Relaxed structures: Mn2GaB

Films of Mn2GaB with (010) faces were cut to different thicknesses. Each has the bulk's composition, and bare surfaces. Indices refer to the conventional cell of the ordered crystal (Pmn21). The in-plane lattice was held at the bulk's, and all atoms relaxed.

The (010) surface of Mn2GaB (Pmn21), 6.5 Å film, spin-polarized, relaxed in PBEsol (GPAW):
8
Lattice="4.7779 0 0 0 2.8515 0 0 0 17.7795" pbc="T T F"
Mn 1.715 0 6.678
Ga 4.095 0 6.716
B 0.859 1.426 7.818
Mn 2.887 1.426 8.612
Mn 0.498 0 9.167
B 3.248 0 9.961
Ga 1.706 1.426 11.064
Mn 4.104 1.426 11.102

The (010) surface of Mn2GaB (Pmn21), 12.9 Å film, spin-polarized, relaxed in PBEsol (GPAW):
16
Lattice="4.7779 0 0 0 2.8515 0 0 0 24.232" pbc="T T F"
Mn 1.732 0 6.686
Ga 4.105 0 6.686
B 0.865 1.426 7.803
Mn 2.9 1.426 8.639
Mn 0.46 0 9.136
B 3.329 0 9.995
Ga 1.653 1.426 10.853
Mn 4.067 1.426 11.275
Mn 1.678 0 12.957
Ga 4.042 0 13.379
B 0.94 1.426 14.237
Mn 2.849 1.426 15.095
Mn 0.511 0 15.593
B 3.254 0 16.429
Ga 1.716 1.426 17.546
Mn 4.121 1.426 17.546

The (010) surface of Mn2GaB (Pmn21), 19.4 Å film, spin-polarized, relaxed in PBEsol (GPAW):
24
Lattice="4.7779 0 0 0 2.8515 0 0 0 30.6844" pbc="T T F"
Mn 1.727 0 6.676
Ga 4.1 0 6.669
B 0.86 1.426 7.791
Mn 2.896 1.426 8.623
Mn 0.456 0 9.124
B 3.324 0 9.982
Ga 1.651 1.426 10.842
Mn 4.064 1.426 11.258
Mn 1.696 0 12.947
Ga 4.054 0 13.356
B 0.961 1.426 14.217
Mn 2.879 1.426 15.114
Mn 0.49 0 15.57
B 3.35 0 16.467
Ga 1.665 1.426 17.328
Mn 4.085 1.426 17.737
Mn 1.675 0 19.426
Ga 4.04 0 19.842
B 0.935 1.426 20.703
Mn 2.845 1.426 21.56
Mn 0.507 0 22.061
B 3.249 0 22.894
Ga 1.711 1.426 24.015
Mn 4.116 1.426 24.008
